Crystal record: PrFeGe4 (Pmma)

The starting structure is that of LaCoAl4 (Pmma), with La replaced by Pr, Co replaced by Fe, and Al replaced by Ge.

VASP relaxed the atoms and the lattice in PBE, with PBE PAW potentials (Fe_pv, Ge_d, Pr_3), a 520 eV cutoff, Gaussian smearing of 0.1 eV and 4×7×4 k-points along the computed cell's own vectors. The spins are collinear and spin–orbit coupling is left out, so no moment has an orbital part. An atom's moment is the part within a sphere round it, so the atoms' moments needn't add up to the cell's. In a test, such moments on V to Ni lay typically 0.2 to 0.4 μB from measured ordered moments. In a test, a search of spin orders like the one below ended with antiparallel spins for three in four known antiferromagnets, and with parallel ones for seven in eight ferromagnets.

Computing times, on virtual CPUs of a shared Intel Xeon server
Method | k-points | Work | Runs | Total CPU time
PBE (VASP) | 4×7×4 | 1 cell of 12 atoms, relaxed | 8 | 8.4 h
A total includes any relaxation, mostly from another method's geometry, and further runs for band edges, spin states, other properties or references, whose cells and meshes can differ.

The 4f electrons of Pr are frozen in the core, as in Pr³⁺, so no computed moment includes theirs. By Hund's rules the free ion has 3.2 μB, from spin and orbit together, and a crystal's field can lower that. The PBE formation energy is against the pure elements, each relaxed by the same method, and has no fitted corrections. In a test on known compounds, such values lay typically 0.05 eV per atom from measured enthalpies, and over 0.18 in one case of ten. It doesn't show whether the crystal is stable against other compounds.

The crystal is orthorhombic, Pmma (No. 51), with a = 7.481 Å, b = 3.975 Å, c = 7.580 Å. These and the sites are of the conventional cell, and the computed one has 12 atoms.

Element | Site | Position | Spin moment in PBE, without the 4f electrons of Pr (μB)
Fe | 2e | 3/4, 0, 0.2169 | 1.43
Ge | 2a | 0, 0, 0 | −0.01
Ge | 2f | 1/4, 1/2, 0.0169 | −0.04
Ge | 4j | 0.0800, 1/2, 0.6596 | −0.03
Pr | 2e | 1/4, 0, 0.3445 | −0.01

Net spin moment of the 12-atom cell, without the 4f electrons of Pr: PBE gives 2.44 μB
Formation energy: PBE gives −0.263 eV/atom
Volume: PBE gives 18.78 Å³ per atom

In PBE the state given has parallel spins, and no gap or one of under 0.1 eV. Its spins started with sizes of 3 μB on Fe. The crystal was first relaxed from a start with parallel spins, and two other patterns of signs were then tried at that geometry. The first state is the one given. The nearest other had antiparallel spins that cancel, and lay 61 meV per atom of Fe above it. An order that wasn't tried may lie lower. The relaxation kept the symmetry of the atoms and their starting spins. Any distortions of under 0.02 Å were then averaged out.